Crystal record: GaSb3Te6 (Cm)

This crystal was built from BiSb3Te6 (R3m; itself made from Sb2Te3 by substitution) by replacing Bi by Ga.

VASP relaxed the cell in PBE+D3(BJ), with PBE PAW potentials (Ga_d, Sb, Te), a 450 eV cutoff, Gaussian smearing of 0.1 eV.

Computing times, on virtual CPUs of a shared server
Method | k-points | One run
PBE+D3(BJ) (VASP) | 8×8×2 | 4.2 min on 2 CPUs
One run is the wall time to compute the 10-atom cell from scratch, at fixed geometry with those k-points, plus any analysis of its bands, orbitals and charges, which differs between methods.

The density of states is a broadened average over interpolated bands, and can be 20% or more from the value at the Fermi level itself. The orbitals' densities at the program's own Fermi level add up to more than the PBE+D3(BJ) density of states. Two such values in three are over 10% too low, and some by half.

The crystal is monoclinic (Cm). Its primitive cell in POSCAR format:
GaSb3Te6
1.0
-2.1222 3.6758 0
-4.2234 0.0122 0.1053
1.6341 0.9435 19.6126
Sb Te Ga
3 6 1
Direct
0.2838 0.4324 0.0936
0.1913 0.6173 0.4009
0.817 0.366 0.6024
0.418 0.1641 0.8268
0.1344 0.7312 0.6906
0.9602 0.0796 0.9964
0.8716 0.2567 0.3124
0.5842 0.8316 0.1829
0.5022 0.9957 0.5018
0.7374 0.5253 0.8921

Property | PBE+D3(BJ)
Formation energy (eV/atom) | −0.135
Volume per atom (Å³) | 30.48
Density of states at E_F (states/eV per atom) | 0.11

It has no band gap in PBE+D3(BJ).